Relaxed structures from a DFT study of Ga on Li's site in LiTaO3 (R3c)

They can include metastable forms and reference structures, such as a clean host or a free molecule. Learned potentials proposed many of the starting structures, and made any amorphous part.

A periodic cell (GaLi15O48Ta16, charge +2), relaxed in r2SCAN:
80
Lattice="5.1374 -8.8982 0 -5.1374 -8.8982 0 -5.1374 -2.9661 -9.201" pbc="T T T"
Li -7.666 -16.29 -9.169
Li -2.606 -16.296 -9.171
Li -5.128 -11.906 -9.174
Ga 0.002 -11.864 -9.045
Ta -5.137 -14.83 -8.467
Ta -7.618 -10.348 -8.49
Ta -2.643 -10.323 -8.488
Ta -5.152 -6.025 -8.492
O -4.241 -19.547 -7.612
O -1.499 -11.695 -7.61
O -4.53 -4.348 -7.614
O -4.126 -16.153 -7.519
O -6.788 -15.04 -7.521
O -1.651 -15.043 -7.524
O -4.491 -13.289 -7.526
O -6.693 -11.704 -7.522
O -4.208 -10.579 -7.5
O -7.056 -8.858 -7.503
O -1.922 -8.839 -7.531
O -4.14 -7.252 -7.5
Li -5.128 -17.8 -6.912
Li -2.563 -13.339 -6.912
Li -2.582 -4.45 -6.919
Li -5.135 -8.895 -6.777
Ta -2.584 -16.306 -6.158
Ta -5.134 -11.886 -6.159
Ta -2.552 -7.406 -6.157
Ta 0.003 -11.869 -6.096
O -3.588 -17.645 -5.225
O -3.22 -14.78 -5.203
O -6.133 -13.194 -5.198
O -0.989 -13.209 -5.216
O -3.473 -12.081 -5.222
O -5.766 -10.334 -5.23
O -0.665 -10.333 -5.218
O -3.57 -8.727 -5.226
O -6.066 -7.626 -5.224
O -0.915 -7.614 -5.199
O -3.206 -5.861 -5.229
O -3.478 -3.15 -5.213
Li -7.677 -10.352 -4.577
Li -2.605 -10.374 -4.573
Li -5.12 -5.967 -4.575
Li 0.003 -5.93 -4.595
Ta -2.574 -13.367 -3.873
Ta -5.137 -8.898 -3.882
Ta -0.013 -8.883 -3.874
Ta -2.548 -4.445 -3.873
O -1.651 -18.009 -2.936
O -1.568 -14.671 -2.892
O -4.219 -13.555 -2.908
O 0.93 -13.55 -2.91
O -1.924 -11.823 -2.913
O -4.122 -10.22 -2.935
O 0.999 -10.214 -2.908
O -1.644 -9.098 -2.892
O -4.492 -7.356 -2.939
O 0.649 -7.361 -2.909
O -1.561 -5.773 -2.906
O -1.917 -2.918 -2.899
Li -2.546 -16.331 -2.292
Li -5.127 -11.837 -2.294
Li -2.59 -7.418 -2.299
Li 0.001 -11.863 -2.25
Ta 0.041 -14.804 -1.606
Ta -2.561 -10.429 -1.606
Ta 2.527 -10.366 -1.606
Ta 0.003 -5.935 -1.614
O -0.907 -16.251 -0.609
O -0.626 -13.312 -0.616
O -3.588 -11.71 -0.625
O 1.575 -11.685 -0.611
O -0.941 -10.592 -0.61
O -3.345 -8.883 -0.611
O 1.935 -8.828 -0.63
O -1.006 -7.279 -0.632
O -3.474 -6.15 -0.622
O 1.667 -6.128 -0.627
O -0.658 -4.387 -0.632
O -0.883 -1.561 -0.608

A periodic cell (GaLi15O48Ta16), relaxed in r2SCAN:
80
Lattice="5.1374 -8.8982 0 -5.1374 -8.8982 0 -5.1374 -2.9661 -9.201" pbc="T T T"
Li -2.576 -16.306 -9.165
Li -5.141 -11.874 -9.161
Li -2.553 -7.415 -9.162
Ta -5.14 -14.831 -8.458
Ta -7.648 -10.358 -8.471
Ta -2.626 -10.345 -8.472
Ta -5.149 -6 -8.471
O -4.161 -19.479 -7.521
O -4.132 -16.163 -7.505
O -6.797 -15.034 -7.51
O -1.648 -15.045 -7.49
O -4.481 -13.292 -7.51
O -6.695 -11.702 -7.488
O -1.596 -11.66 -7.521
O -4.258 -10.563 -7.504
O -7.015 -8.825 -7.513
O -1.927 -8.845 -7.495
O -4.137 -7.303 -7.504
O -4.513 -4.449 -7.525
Li -2.556 -13.336 -6.897
Li 0.002 -8.916 -6.901
Li -2.584 -4.446 -6.899
Li -5.137 -8.899 -6.812
Ta -2.562 -16.322 -6.17
Ta -5.141 -11.861 -6.166
Ta 0 -11.87 -6.219
Ta -2.574 -7.429 -6.169
O -1.021 -13.174 -5.263
O -0.621 -10.321 -5.269
O -3.491 -3.196 -5.261
O -3.548 -17.659 -5.221
O -3.221 -14.78 -5.221
O -6.131 -13.203 -5.216
O -3.484 -12.042 -5.218
O -5.773 -10.335 -5.187
O -3.574 -8.735 -5.185
O -6.066 -7.629 -5.182
O -0.914 -7.608 -5.219
O -3.235 -5.893 -5.225
Li -0.027 -14.818 -4.6
Li -2.537 -10.365 -4.6
Li 0.002 -5.934 -4.571
Li -2.565 -1.516 -4.6
Ta -2.579 -13.345 -3.913
Ta 0.003 -8.895 -3.916
Ta -2.571 -4.46 -3.914
Ta -5.14 -8.9 -3.835
O -1.546 -14.646 -2.972
O -1.637 -9.133 -2.978
O -1.951 -2.912 -2.977
O -1.653 -18.012 -2.881
O -4.215 -13.53 -2.93
O 0.911 -13.511 -2.94
O -1.875 -11.827 -2.945
O 0.967 -10.25 -2.939
O -4.125 -10.221 -2.878
O -4.497 -7.357 -2.889
O 0.66 -7.372 -2.938
O -1.586 -5.781 -2.927
Li -2.551 -16.287 -2.258
Li 0.002 -11.865 -2.256
Li -2.556 -7.447 -2.26
Li -0.036 -2.963 -2.257
Ta 0.009 -14.745 -1.614
Ta -2.494 -10.442 -1.619
Ta 2.483 -10.424 -1.617
Ta -0.002 -5.935 -1.605
O -1.157 -15.928 -0.658
O -2.926 -8.831 -0.663
O -0.656 -13.248 -0.625
O -3.567 -11.676 -0.601
O 1.522 -11.747 -0.626
O -0.868 -10.599 -0.618
O 1.947 -8.864 -0.606
O -0.948 -7.236 -0.594
O -3.516 -6.149 -0.6
O 1.604 -6.105 -0.597
O -0.653 -4.441 -0.613
O -1.052 -1.922 -0.644
Ga -5.132 -8.901 -0.373

A periodic cell (GaLi37O114Ta38, charge +2), relaxed in r2SCAN:
190
Lattice="7.706 10.3812 4.6005 12.8434 -1.483 -4.6005 -5.1374 11.8642 -4.6005" pbc="T T T"
Ga 7.706 10.381 -9.069
O 8.323 8.995 -7.634
O 6.196 10.541 -7.634
O 8.598 11.609 -7.635
Li 5.139 8.903 -6.899
Li 10.266 8.896 -6.902
Li 7.709 13.342 -6.899
Ta 10.296 5.93 -6.167
Ta 2.556 10.363 -6.167
Ta 10.265 14.849 -6.166
Ta 7.706 10.381 -6.127
O 12.201 2.991 -5.222
O 9.273 4.614 -5.222
O 6.785 5.719 -5.229
O 11.929 5.722 -5.22
O 4.495 7.465 -5.233
O 9.626 7.473 -5.245
O 6.712 9.045 -5.247
O 1.56 9.054 -5.218
O 11.84 9.059 -5.231
O -0.942 10.186 -5.221
O 4.227 10.175 -5.245
O 9.361 10.189 -5.248
O 1.929 11.91 -5.224
O 7.046 11.912 -5.249
O 12.206 11.916 -5.23
O 4.129 13.511 -5.228
O 9.267 13.498 -5.244
O 6.786 14.622 -5.233
O 11.918 14.622 -5.223
O 9.631 16.37 -5.22
O 11.861 17.97 -5.22
Li 10.279 2.981 -4.577
Li 2.566 7.41 -4.569
Li 7.709 7.402 -4.567
Li 12.849 7.414 -4.569
Li 0.012 11.852 -4.577
Li 5.125 11.867 -4.566
Li 10.284 11.872 -4.566
Li 7.704 16.317 -4.569
Li 12.827 16.308 -4.577
Ta 10.198 0.05 -3.906
Ta 7.713 4.448 -3.886
Ta 12.85 4.443 -3.871
Ta -0.01 8.894 -3.871
Ta 5.12 8.893 -3.879
Ta 10.286 8.886 -3.879
Ta 2.563 13.34 -3.886
Ta -2.488 13.388 -3.906
Ta 7.709 13.364 -3.879
Ta 12.839 13.354 -3.886
Ta 15.405 17.705 -3.906
Ta 10.274 17.805 -3.871
O 8.628 -0.194 -2.917
O 5.776 1.531 -2.928
O 10.924 1.527 -2.942
O 3.569 3.128 -2.931
O 8.71 3.119 -2.931
O 13.857 3.115 -2.929
O 6.053 4.237 -2.924
O 11.196 4.236 -2.931
O 3.209 5.983 -2.93
O 8.348 5.976 -2.929
O 13.489 5.973 -2.921
O 0.994 7.578 -2.919
O 6.139 7.579 -2.935
O 11.281 7.57 -2.928
O -1.664 8.688 -2.931
O 3.482 8.692 -2.93
O 8.628 8.689 -2.941
O 13.764 8.688 -2.929
O 0.637 10.432 -2.931
O 5.777 10.43 -2.942
O 10.916 10.428 -2.937
O 16.055 10.428 -2.933
O -1.573 12.023 -2.939
O 3.568 12.028 -2.927
O 8.71 12.028 -2.94
O 13.853 12.024 -2.922
O 0.913 13.143 -2.932
O 6.061 13.14 -2.937
O 11.2 13.142 -2.929
O 16.335 13.137 -2.928
O -1.916 14.871 -2.918
O 3.209 14.886 -2.925
O 8.353 14.885 -2.93
O 13.493 14.885 -2.933
O 1.004 16.478 -2.926
O 6.143 16.476 -2.928
O 11.282 16.478 -2.929
O 16.403 16.469 -2.916
O 3.491 17.59 -2.932
O 8.632 17.596 -2.921
O 13.765 17.597 -2.941
O 10.922 19.343 -2.932
Li 7.691 1.491 -2.255
Li -0.002 5.935 -2.272
Li 5.135 5.936 -2.271
Li 10.274 5.928 -2.276
Li 15.408 5.928 -2.273
Li 2.565 10.381 -2.276
Li 7.705 10.38 -2.283
Li 12.838 10.377 -2.271
Li 0.014 14.836 -2.255
Li 5.141 14.827 -2.271
Li 10.276 14.831 -2.276
Li 15.41 14.813 -2.255
Li 7.709 19.277 -2.272
Ta 0.033 2.998 -1.625
Ta 5.145 2.981 -1.606
Ta 10.276 2.962 -1.585
Ta 2.565 7.409 -1.579
Ta 7.706 7.415 -1.589
Ta 12.85 7.414 -1.579
Ta 17.935 7.427 -1.625
Ta -0.004 11.863 -1.585
Ta 5.138 11.863 -1.589
Ta 10.274 11.863 -1.59
Ta 15.394 11.862 -1.606
Ta 2.579 16.298 -1.606
Ta 7.702 16.318 -1.579
Ta 12.845 16.316 -1.585
Ta 5.149 20.716 -1.624
O 4.109 1.607 -0.656
O 17.104 11.654 -0.657
O 1.906 17.885 -0.657
O 1.784 0.016 -0.629
O 1.659 2.754 -0.641
O 6.77 2.753 -0.625
O 4.49 4.487 -0.619
O 9.628 4.494 -0.63
O 1.557 6.088 -0.629
O 6.695 6.097 -0.629
O 11.841 6.092 -0.627
O 4.212 7.207 -0.62
O 9.353 7.203 -0.631
O 14.499 7.203 -0.63
O 1.925 8.947 -0.628
O 7.063 8.948 -0.642
O 12.203 8.944 -0.621
O 17.335 8.96 -0.642
O 19.644 10.435 -0.629
O 4.131 10.544 -0.629
O 9.271 10.541 -0.64
O 14.421 10.544 -0.617
O 11.922 11.649 -0.63
O 1.646 11.663 -0.629
O 6.786 11.657 -0.641
O 4.502 13.4 -0.63
O 9.636 13.398 -0.631
O 14.782 13.386 -0.626
O 1.568 15.007 -0.624
O 6.705 14.995 -0.619
O 11.846 14.989 -0.628
O 4.208 16.115 -0.618
O 9.354 16.107 -0.628
O 7.063 17.855 -0.63
O 4.124 19.431 -0.64
O 1.69 20.693 -0.63
Li 7.696 4.449 0.018
Li 2.566 4.463 0.028
Li 5.141 8.9 0.008
Li 10.27 8.898 0.008
Li 15.4 8.888 0.028
Li 7.708 13.342 0.007
Li 12.848 13.337 0.018
Li 2.575 13.355 0.018
Li 5.152 17.79 0.028
Ta 5.138 5.934 0.718
Ta 10.268 5.913 0.697
Ta 2.554 10.395 0.697
Ta 7.705 10.381 0.696
Ta 12.839 10.381 0.718
Ta 5.137 14.827 0.718
Ta 10.292 14.835 0.697
O 3.49 5.72 1.679
O 5.785 7.468 1.688
O 10.915 7.461 1.674
O 3.57 9.063 1.676
O 8.71 9.055 1.653
O 13.85 9.063 1.681
O 6.054 10.175 1.652
O 11.19 10.177 1.689
O 8.352 11.916 1.651
O 6.14 13.503 1.69
O 8.63 14.622 1.675
O 5.775 16.364 1.678
Li 7.717 7.425 2.282
Li 5.139 11.847 2.282
Li 10.259 11.87 2.278

A periodic cell (GaLi37O114Ta38), relaxed in r2SCAN:
190
Lattice="7.706 10.3812 4.6005 12.8434 -1.483 -4.6005 -5.1374 11.8642 -4.6005" pbc="T T T"
O 8.329 8.895 -7.5
O 6.108 10.584 -7.498
O 8.681 11.664 -7.498
Li 5.137 8.901 -6.877
Li 10.269 8.893 -6.877
Li 7.708 13.342 -6.878
Ta 10.285 5.928 -6.172
Ta 2.562 10.371 -6.172
Ta 7.706 10.379 -6.194
Ta 10.271 14.838 -6.172
O 12.206 3.099 -5.25
O 9.283 4.604 -5.213
O 6.79 5.732 -5.222
O 11.929 5.753 -5.215
O 4.492 7.457 -5.213
O 9.626 7.46 -5.225
O 1.587 9.037 -5.213
O 6.698 9.067 -5.226
O 11.845 9.058 -5.211
O -0.849 10.126 -5.25
O 4.217 10.179 -5.225
O 9.348 10.164 -5.227
O 1.916 11.904 -5.215
O 7.073 11.91 -5.227
O 12.19 11.911 -5.222
O 4.139 13.497 -5.221
O 9.277 13.503 -5.223
O 6.782 14.625 -5.213
O 11.92 14.634 -5.215
O 9.603 16.352 -5.215
O 11.763 17.917 -5.248
Li 10.283 2.969 -4.564
Li 2.576 7.405 -4.557
Li 7.703 7.422 -4.562
Li 12.847 7.423 -4.557
Li 0.001 11.853 -4.564
Li 5.147 11.859 -4.562
Li 10.267 11.855 -4.562
Li 7.696 16.308 -4.557
Li 12.835 16.315 -4.564
Ta 10.226 0.029 -3.86
Ta 7.714 4.455 -3.88
Ta 12.846 4.46 -3.872
Ta 0.009 8.886 -3.871
Ta 5.14 8.902 -3.879
Ta 10.267 8.896 -3.879
Ta 2.57 13.334 -3.88
Ta 7.708 13.34 -3.879
Ta 12.831 13.349 -3.88
Ta -2.519 13.371 -3.86
Ta 15.408 17.737 -3.86
Ta 10.26 17.791 -3.871
O 8.582 -0.187 -2.917
O 5.78 1.536 -2.929
O 10.913 1.542 -2.9
O 3.565 3.122 -2.91
O 8.705 3.133 -2.914
O 13.847 3.125 -2.926
O 11.201 4.247 -2.911
O 6.061 4.262 -2.931
O 3.221 5.983 -2.927
O 8.355 5.986 -2.921
O 13.493 5.995 -2.925
O 1.014 7.56 -2.923
O 6.146 7.583 -2.917
O 11.269 7.574 -2.921
O -1.649 8.689 -2.927
O 3.493 8.697 -2.922
O 8.624 8.695 -2.915
O 13.756 8.696 -2.927
O 0.645 10.42 -2.912
O 5.786 10.427 -2.916
O 10.907 10.428 -2.919
O 16.061 10.424 -2.912
O -1.552 12.022 -2.898
O 3.574 12.015 -2.92
O 8.705 12.02 -2.914
O 13.826 12.015 -2.93
O 0.929 13.138 -2.915
O 6.063 13.13 -2.918
O 11.186 13.141 -2.92
O 16.327 13.136 -2.928
O -1.886 14.905 -2.918
O 3.228 14.864 -2.932
O 8.354 14.87 -2.922
O 13.481 14.87 -2.915
O 16.418 16.424 -2.916
O 1.008 16.47 -2.927
O 6.139 16.463 -2.926
O 11.269 16.474 -2.909
O 3.489 17.595 -2.912
O 8.608 17.586 -2.924
O 13.755 17.576 -2.899
O 10.918 19.328 -2.927
Li 7.693 1.493 -2.258
Li 5.141 5.944 -2.269
Li 10.273 5.933 -2.265
Li 15.376 5.911 -2.262
Li 0.001 5.969 -2.262
Li 2.571 10.377 -2.265
Li 12.827 10.376 -2.269
Li 0.014 14.832 -2.258
Li 5.146 14.817 -2.269
Li 10.271 14.826 -2.264
Li 15.406 14.812 -2.257
Li 7.738 19.257 -2.262
Li 7.705 10.379 -2.248
Ta 5.163 2.981 -1.586
Ta 10.275 2.96 -1.573
Ta 0.01 3.061 -1.618
Ta 2.574 7.421 -1.575
Ta 7.707 7.416 -1.57
Ta 12.834 7.413 -1.575
Ta 17.891 7.373 -1.618
Ta -0.004 11.863 -1.573
Ta 5.139 11.859 -1.57
Ta 10.271 11.862 -1.57
Ta 15.384 11.875 -1.586
Ta 2.571 16.281 -1.586
Ta 7.711 16.303 -1.575
Ta 12.846 16.313 -1.572
Ta 5.217 20.704 -1.618
O 2.231 0.065 -0.657
O 19.378 10.796 -0.654
O 1.509 20.285 -0.652
O 4.201 1.701 -0.571
O 1.614 2.738 -0.603
O 6.811 2.766 -0.634
O 4.488 4.514 -0.642
O 9.62 4.499 -0.619
O 1.582 6.103 -0.607
O 6.708 6.087 -0.624
O 11.834 6.082 -0.63
O 4.225 7.211 -0.636
O 9.357 7.212 -0.614
O 14.473 7.215 -0.609
O 7.074 8.945 -0.601
O 17.37 8.926 -0.603
O 1.92 8.956 -0.633
O 12.193 8.95 -0.637
O 4.137 10.535 -0.612
O 14.396 10.526 -0.64
O 9.265 10.55 -0.6
O 6.779 11.646 -0.601
O 1.656 11.665 -0.618
O 11.924 11.662 -0.626
O 16.976 11.684 -0.573
O 4.488 13.393 -0.626
O 9.625 13.394 -0.613
O 14.749 13.413 -0.634
O 1.559 14.964 -0.632
O 6.702 14.981 -0.635
O 11.844 14.977 -0.616
O 4.235 16.102 -0.641
O 9.365 16.104 -0.632
O 1.943 17.759 -0.575
O 7.065 17.823 -0.609
O 4.134 19.479 -0.601
Li 2.567 4.449 0.037
Li 7.704 4.447 0.038
Li 5.14 8.888 0.017
Li 10.28 8.902 0.017
Li 15.411 8.893 0.037
Li 2.57 13.347 0.039
Li 7.698 13.346 0.017
Li 12.844 13.342 0.039
Li 5.141 17.795 0.037
Ta 5.126 5.916 0.708
Ta 10.266 5.905 0.714
Ta 2.55 10.399 0.713
Ta 7.705 10.379 0.749
Ta 12.86 10.377 0.708
Ta 5.13 14.844 0.708
Ta 10.3 14.834 0.714
O 5.757 7.466 1.634
O 11.204 10.15 1.633
O 6.155 13.526 1.635
O 3.484 5.731 1.68
O 10.962 7.438 1.663
O 3.528 9.031 1.664
O 8.726 9.061 1.707
O 13.843 9.05 1.681
O 6.052 10.156 1.707
O 8.337 11.924 1.705
O 8.625 14.673 1.664
O 5.789 16.362 1.679
Li 7.669 7.407 2.345
Li 10.295 11.832 2.345
Li 5.151 11.895 2.346
Ga 7.705 10.378 4.215

A periodic cell (GaLi15O48Ta16, charge +2), relaxed in HSE06:
80
Lattice="5.1374 -8.8982 0 -5.1374 -8.8982 0 -5.1374 -2.9661 -9.201" pbc="T T T"
Li -7.665 -16.292 -9.179
Li -2.604 -16.294 -9.181
Li -5.13 -11.908 -9.184
Ga 0.004 -11.864 -9.044
Ta -5.138 -14.83 -8.467
Ta -7.624 -10.348 -8.486
Ta -2.637 -10.33 -8.484
Ta -5.149 -6.02 -8.486
O -4.231 -19.553 -7.606
O -1.498 -11.685 -7.602
O -4.541 -4.349 -7.607
O -4.123 -16.135 -7.515
O -6.775 -15.051 -7.52
O -1.64 -15.053 -7.523
O -4.509 -13.293 -7.523
O -6.691 -11.688 -7.519
O -4.193 -10.591 -7.498
O -7.075 -8.864 -7.5
O -1.939 -8.842 -7.528
O -4.139 -7.233 -7.496
Li -5.13 -17.8 -6.923
Li -7.716 -13.351 -6.929
Li -2.567 -13.342 -6.922
Li -5.136 -8.898 -6.787
Ta -2.583 -16.308 -6.158
Ta -5.133 -11.885 -6.159
Ta -2.553 -7.406 -6.158
Ta 0.001 -11.866 -6.103
O -3.59 -17.626 -5.219
O -3.202 -14.785 -5.2
O -6.134 -13.176 -5.193
O -0.991 -13.19 -5.212
O -3.487 -12.093 -5.218
O -5.75 -10.337 -5.23
O -0.646 -10.338 -5.216
O -3.573 -8.712 -5.225
O -6.076 -7.637 -5.223
O -0.929 -7.624 -5.195
O -3.187 -5.867 -5.224
O -3.492 -3.161 -5.211
Li -5.134 -14.83 -4.606
Li -7.677 -10.352 -4.589
Li -2.605 -10.377 -4.586
Li -5.118 -5.968 -4.588
Ta -2.572 -13.371 -3.874
Ta -5.138 -8.899 -3.881
Ta -0.017 -8.886 -3.874
Ta -2.549 -4.442 -3.874
O -1.64 -18.017 -2.936
O -1.566 -14.657 -2.887
O -4.206 -13.567 -2.906
O 0.942 -13.563 -2.907
O -1.943 -11.825 -2.91
O -4.121 -10.206 -2.933
O 1.003 -10.197 -2.903
O -1.633 -9.108 -2.89
O -4.507 -7.36 -2.938
O 0.629 -7.366 -2.907
O -1.559 -5.755 -2.901
O -1.932 -2.921 -2.894
Li -2.549 -16.334 -2.306
Li 0 -11.865 -2.26
Li -5.127 -11.84 -2.308
Li -2.592 -7.42 -2.312
Ta 0.044 -14.808 -1.605
Ta -2.566 -10.431 -1.605
Ta 2.528 -10.361 -1.606
Ta 0.003 -5.936 -1.617
O -0.898 -16.252 -0.602
O -0.609 -13.318 -0.613
O -3.589 -11.697 -0.622
O 1.575 -11.666 -0.607
O -0.954 -10.601 -0.609
O -3.347 -8.886 -0.603
O 1.948 -8.83 -0.629
O -1.011 -7.261 -0.628
O -3.483 -6.158 -0.622
O 1.657 -6.142 -0.625
O -0.639 -4.388 -0.63
O -0.884 -1.553 -0.601

A periodic cell (GaLi15O48Ta16), relaxed in HSE06:
80
Lattice="5.1374 -8.8982 0 -5.1374 -8.8982 0 -5.1374 -2.9661 -9.201" pbc="T T T"
Li -2.575 -16.307 -9.178
Li -5.142 -11.876 -9.174
Li -2.552 -7.416 -9.174
Ta -5.14 -14.832 -8.456
Ta -7.654 -10.361 -8.468
Ta -2.622 -10.35 -8.47
Ta -5.147 -5.995 -8.468
O -4.149 -19.49 -7.511
O -4.13 -16.149 -7.503
O -1.636 -15.056 -7.488
O -6.785 -15.043 -7.51
O -4.497 -13.295 -7.51
O -6.692 -11.685 -7.483
O -1.593 -11.643 -7.511
O -4.244 -10.574 -7.505
O -7.033 -8.831 -7.512
O -1.946 -8.848 -7.492
O -4.136 -7.285 -7.502
O -4.531 -4.452 -7.515
Li -2.557 -13.338 -6.905
Li 0 -8.918 -6.908
Li -2.585 -4.448 -6.906
Li -5.138 -8.902 -6.828
Ta -2.561 -16.323 -6.171
Ta -5.139 -11.861 -6.168
Ta 0 -11.87 -6.216
Ta -2.575 -7.428 -6.17
O -1.022 -13.158 -5.254
O -0.605 -10.325 -5.262
O -3.503 -3.205 -5.255
O -3.554 -17.641 -5.216
O -3.204 -14.785 -5.219
O -6.133 -13.185 -5.212
O -3.495 -12.055 -5.215
O -5.757 -10.338 -5.19
O -3.575 -8.718 -5.186
O -6.076 -7.638 -5.185
O -0.926 -7.619 -5.216
O -3.216 -5.894 -5.222
Li -0.025 -14.819 -4.61
Li -2.538 -10.367 -4.61
Li 0.003 -5.936 -4.582
Li -2.565 -1.516 -4.61
Ta -2.581 -13.349 -3.91
Ta 0.001 -8.894 -3.912
Ta -2.57 -4.46 -3.909
Ta -5.14 -8.901 -3.843
O -1.543 -14.63 -2.969
O -1.627 -9.144 -2.976
O -1.968 -2.914 -2.974
O -1.638 -18.025 -2.883
O -4.202 -13.544 -2.926
O 0.923 -13.525 -2.935
O -1.895 -11.828 -2.939
O -4.122 -10.202 -2.879
O 0.972 -10.234 -2.932
O -4.516 -7.362 -2.89
O 0.643 -7.376 -2.933
O -1.582 -5.764 -2.921
Li -2.55 -16.29 -2.269
Li 0.001 -11.867 -2.267
Li -2.559 -7.45 -2.271
Li -0.036 -2.965 -2.268
Ta 0.006 -14.747 -1.61
Ta -2.495 -10.438 -1.612
Ta 2.484 -10.425 -1.611
Ta -0.001 -5.936 -1.598
O -1.171 -15.897 -0.655
O -2.892 -8.829 -0.661
O -0.638 -13.249 -0.626
O -3.568 -11.657 -0.599
O 1.518 -11.73 -0.625
O -0.879 -10.613 -0.62
O 1.965 -8.871 -0.606
O -0.952 -7.216 -0.586
O -3.531 -6.16 -0.599
O 1.592 -6.118 -0.591
O -0.631 -4.446 -0.605
O -1.067 -1.951 -0.645
Ga -5.134 -8.903 -0.393

A periodic cell (GaLi15O48Ta16, charge +1, net moment 1 μB), relaxed in HSE06:
80
Lattice="5.1374 -8.8982 0 -5.1374 -8.8982 0 -5.1374 -2.9661 -9.201" pbc="T T T"
Li -2.586 -16.296 -9.179
Li -5.129 -11.901 -9.2
Ga 0.011 -11.865 -9.039
Ta -5.141 -14.83 -8.467
Ta -7.61 -10.367 -8.51
Ta -2.64 -10.324 -8.496
Ta -5.139 -6.029 -8.522
O -4.242 -19.538 -7.592
O -1.509 -11.682 -7.602
O -4.557 -4.343 -7.579
O -4.135 -16.137 -7.517
O -6.778 -15.043 -7.522
O -1.646 -15.047 -7.517
O -4.502 -13.292 -7.524
O -6.692 -11.702 -7.507
O -4.192 -10.588 -7.498
O -7.095 -8.876 -7.487
O -1.933 -8.844 -7.526
O -4.136 -7.241 -7.498
Li -7.729 -13.352 -6.953
Li -5.128 -17.814 -6.921
Li -2.552 -13.342 -6.943
Li -5.147 -8.898 -6.792
Ta -2.563 -16.297 -6.193
Ta -5.131 -11.89 -6.161
Ta -2.559 -7.41 -6.168
Ta 0.017 -11.865 -6.125
O -3.589 -17.614 -5.198
O -3.205 -14.789 -5.201
O -6.126 -13.182 -5.189
O -0.972 -13.17 -5.19
O -3.482 -12.085 -5.223
O -5.748 -10.338 -5.23
O -0.658 -10.339 -5.218
O -3.571 -8.716 -5.223
O -6.064 -7.641 -5.226
O -0.933 -7.621 -5.204
O -3.187 -5.867 -5.221
O -3.477 -3.157 -5.203
Li -2.547 -19.23 -4.614
Li -2.604 -10.387 -4.591
Li -5.117 -5.97 -4.599
Li 0.007 -5.949 -4.602
Ta -2.565 -13.393 -3.905
Ta -5.141 -8.896 -3.879
Ta 0.001 -8.895 -3.906
Ta -2.548 -4.44 -3.878
O -1.643 -18.009 -2.934
O -1.555 -14.671 -2.892
O -4.208 -13.569 -2.905
O 0.942 -13.559 -2.907
O -1.973 -11.837 -2.869
O -4.135 -10.204 -2.928
O 1.01 -10.212 -2.903
O -1.642 -9.11 -2.892
O -4.496 -7.358 -2.937
O 0.602 -7.384 -2.891
O -1.568 -5.753 -2.9
O -1.92 -2.921 -2.889
Li -2.582 -16.332 -2.334
Li -5.11 -11.863 -2.309
Li -0.016 -11.869 -2.267
Li -2.57 -7.412 -2.331
Ta 0.02 -5.92 -1.653
Ta 0.043 -14.81 -1.603
Ta -2.538 -10.421 -1.633
Ta 2.528 -10.371 -1.608
O -0.891 -16.249 -0.593
O -0.611 -13.315 -0.615
O -3.588 -11.67 -0.591
O 1.582 -11.673 -0.601
O -0.934 -10.597 -0.608
O -3.351 -8.877 -0.585
O 1.95 -8.833 -0.627
O -1.009 -7.252 -0.59
O -3.485 -6.149 -0.624
O 1.677 -6.147 -0.635
O -0.646 -4.375 -0.623
O -0.888 -1.545 -0.593
Li -2.539 -13.318 -0.011

A periodic cell (GaLi15O48Ta16, charge +2), relaxed in DD-RSH-CAM:
80
Lattice="5.1374 -8.8982 0 -5.1374 -8.8982 0 -5.1374 -2.9661 -9.201" pbc="T T T"
Li -7.662 -16.293 -9.19
Li -2.605 -16.292 -9.191
Li -5.132 -11.91 -9.194
Ga 0.004 -11.865 -9.047
Ta -5.138 -14.831 -8.466
Ta -7.628 -10.351 -8.485
Ta -2.634 -10.33 -8.483
Ta -5.151 -6.016 -8.486
O -4.227 -19.569 -7.61
O -1.487 -11.671 -7.606
O -4.557 -4.347 -7.612
O -4.114 -16.118 -7.513
O -6.765 -15.068 -7.517
O -1.631 -15.068 -7.521
O -4.528 -13.294 -7.521
O -6.682 -11.673 -7.517
O -4.178 -10.61 -7.494
O -7.099 -8.868 -7.496
O -1.957 -8.843 -7.527
O -4.13 -7.21 -7.492
Li -5.131 -17.798 -6.935
Li -7.714 -13.35 -6.941
Li -2.568 -13.344 -6.935
Li -5.136 -8.899 -6.795
Ta -2.584 -16.308 -6.157
Ta -5.132 -11.887 -6.157
Ta -2.552 -7.406 -6.157
Ta 0.003 -11.867 -6.106
O -3.6 -17.608 -5.214
O -3.183 -14.786 -5.196
O -6.144 -13.16 -5.189
O -0.999 -13.173 -5.207
O -3.497 -12.11 -5.213
O -5.733 -10.337 -5.229
O -0.627 -10.339 -5.211
O -3.583 -8.696 -5.224
O -6.085 -7.652 -5.223
O -0.939 -7.64 -5.191
O -3.168 -5.867 -5.219
O -3.502 -3.178 -5.206
Li -5.134 -14.83 -4.619
Li -2.607 -10.378 -4.596
Li -7.677 -10.35 -4.6
Li -5.117 -5.97 -4.598
Ta -2.573 -13.372 -3.87
Ta -5.138 -8.899 -3.883
Ta -0.018 -8.884 -3.871
Ta -2.546 -4.442 -3.87
O -1.633 -18.03 -2.935
O -1.556 -14.643 -2.883
O -4.196 -13.587 -2.902
O 0.953 -13.582 -2.902
O -1.964 -11.826 -2.904
O -4.113 -10.193 -2.932
O 1.014 -10.177 -2.898
O -1.627 -9.123 -2.885
O -4.522 -7.36 -2.937
O 0.607 -7.365 -2.902
O -1.546 -5.736 -2.897
O -1.949 -2.92 -2.89
Li -2.551 -16.334 -2.321
Li 0 -11.865 -2.269
Li -5.126 -11.843 -2.323
Li -2.59 -7.417 -2.326
Ta 0.046 -14.811 -1.6
Ta -2.569 -10.431 -1.601
Ta 2.531 -10.359 -1.601
Ta 0.003 -5.936 -1.612
O -0.897 -16.243 -0.594
O -0.59 -13.321 -0.61
O -3.599 -11.686 -0.622
O 1.568 -11.648 -0.603
O -0.966 -10.616 -0.605
O -3.34 -8.893 -0.597
O 1.962 -8.827 -0.629
O -1.023 -7.246 -0.624
O -3.486 -6.172 -0.622
O 1.65 -6.16 -0.621
O -0.62 -4.385 -0.627
O -0.893 -1.556 -0.594
